Computed properties of MgGa2S2Se2 (C2)

This crystal was modelled from ZnGa2S2Se2 (C2; itself made from ZnGa2S4 by substitution) by replacing Zn by Mg.

The geometry is from PBEsol (VASP, 450 eV cutoff) under symmetry constraints. Single-point runs followed with the hybrid HSE06@PBE (GPAW). Values from the machine-learned potential SevenNet-l3i5 follow a separate relaxation.

Computing times, on virtual CPUs of a shared server
Method | k-points | One run
PBEsol (VASP) | 8×8×10 | not given
HSE06@PBE (GPAW) | 4×4×6 | 8.1 min on 2 CPUs
SevenNet-l3i5 | n/a | under 1 s on 1 CPU
One run is the wall time to compute the 7-atom cell from scratch, at fixed geometry with those k-points, plus any analysis of its bands, orbitals and charges, which differs between methods.

The formation energy's elemental references include the S8 molecule.

Property | Method and value
Band gap (eV) | PBEsol gives 2.21, HSE06@PBE gives 3.23
Formation energy (eV/atom) | PBEsol gives −0.837, SevenNet-l3i5 gives −0.845
Volume per atom (Å³) | PBEsol gives 23.29, SevenNet-l3i5 gives 24.59
Bulk modulus (GPa) | SevenNet-l3i5 gives 35

In PBEsol the gap is direct; the valence edge is mainly Se p and S p.

At 0 K, SevenNet-l3i5 finds no imaginary vibration in a supercell of 56 atoms.

The crystal is monoclinic (C2). Its primitive cell in fractional coordinates:
a, b, c = 6.51, 6.51, 5.526 Å; α, β, γ = 114.51°, 114.51°, 106.04°
S 0.3464 0.1146 0.493
S 0.8854 0.6536 0.507
Mg 0.7411 0.2589 0.5
Ga 0.0035 0.9965 0
Ga 0.2481 0.7519 0.5
Se 0.163 0.3875 0.0192
Se 0.6125 0.837 0.9808

Mg has 2 S at 2.46 and 2 Se at 2.58 Å; Ga has 2 S at 2.29 and 2 Se at 2.41 Å.